Trigonal Co4As3PSeS3 from first principles

Co4As3PSeS3 was modelled from CoPS (P213) by replacing 25% of the S by Se in an ordered pattern, then replacing 75% of the P by As in an ordered pattern.

Our DFT code relaxed the cell in HSE06, with our DFT code's soft PAW datasets, plane waves to 420 eV, Gaussian smearing of 0.02 eV, and energies, forces and stresses corrected to twice the k-points along each axis by r2SCAN's change. That geometry also served for G0W0@HSE06 (VASP).

Computing times, on virtual CPUs of a shared AMD EPYC server
Method | k-points | One run
HSE06 (our DFT code) | 3×3×3 | 83 s on 1 CPU
r2SCAN (our DFT code) | 5×5×5 | 70 s on 1 CPU
mBJ (VASP) | 5×5×5 | not given
PBE0-1/3 (our DFT code) | 3×3×3 | 92 s on 1 CPU
G0W0@HSE06 (VASP) | 3×3×3 | not given
evGW0@PBEsol (VASP) | 3×3×3 | not given
One run is the wall time to compute the 12-atom cell from scratch, at fixed geometry with those k-points, plus any analysis of its bands, orbitals and charges, which differs between methods. Semilocal runs correct the energies, forces and stresses of HSE06 (our DFT code) and PBE0-1/3 (our DFT code) for a coarse k-mesh, and a single run's time leaves them out.

The G0W0@HSE06 gap is rough, as its basis and k-mesh aren't fully converged. The properties listed below are for a state with no moment on Co. The formation energy's elemental references include orthorhombic P and the S8 molecule. The HSE06 k-mesh is coarse, which can put its gap about 0.05 eV off.

Property | HSE06 | G0W0@HSE06
Band gap (eV) | 1.76 | 2.26
Formation energy (eV/atom) | −0.490 | n/a
Volume per atom (Å³) | 14.25 | n/a

In HSE06 the gap is indirect. The self-consistent evGW0@PBEsol in the program VASP gives a band gap of 1.39 eV. PBEsol in our DFT code disagrees on the band gap, giving 0.85 eV. LDA in the program GPAW disagrees on the band gap, giving 0.87 eV.

At 0 K, HSE06 finds no imaginary vibration at the zone centre.

The crystal is trigonal (R3). Its primitive cell in POSCAR format:
Co4As3PSeS3
1.0
0 -3.2045 4.5324
-3.9252 -3.2045 -2.2662
3.9252 -3.2045 -2.2662
P As Se S Co
1 3 1 3 4
Direct
0.8716 0.8716 0.8716
0.6331 0.1293 0.3681
0.3681 0.6331 0.1293
0.1293 0.3681 0.6331
0.6346 0.6346 0.6346
0.8692 0.366 0.132
0.132 0.8692 0.366
0.366 0.132 0.8692
0.2445 0.2445 0.2445
0.2417 0.7617 0.7481
0.7481 0.2417 0.7617
0.7617 0.7481 0.2417